Relaxed structures: KMnF3

In KMnF3, one Mn atom in 8 was replaced by Al or Ni. All runs used one cell of 40 atoms, in which the atoms and the lattice relaxed.

Al substituting for Mn in KMnF3 (Pm-3m), 1 in 8, spin-polarized, relaxed in PBEsol (VASP):
{"group": "Pm-3m", "cell": {"a": 8.308}, "sites": [["Al", "1b", 0.5, 0.5, 0.5], ["F", "6e", 0, 0, 0.2504], ["F", "6f", 0.2788, 0.5, 0.5], ["F", "12h", 0, 0.2519, 0.5], ["K", "8g", 0.2482, 0.2482, 0.2482], ["Mn", "1a", 0, 0, 0], ["Mn", "3c", 0, 0.5, 0.5], ["Mn", "3d", 0, 0, 0.5]]}

Ni substituting for Mn in KMnF3 (Pm-3m), 1 in 8, spin-polarized, relaxed in PBEsol (VASP):
{"group": "Pm-3m", "cell": {"a": 8.277}, "sites": [["F", "6e", 0, 0, 0.2509], ["F", "6f", 0.2531, 0.5, 0.5], ["F", "12h", 0, 0.2514, 0.5], ["K", "8g", 0.2537, 0.2537, 0.2537], ["Mn", "1a", 0, 0, 0], ["Mn", "3c", 0, 0.5, 0.5], ["Mn", "3d", 0, 0, 0.5], ["Ni", "1b", 0.5, 0.5, 0.5]]}
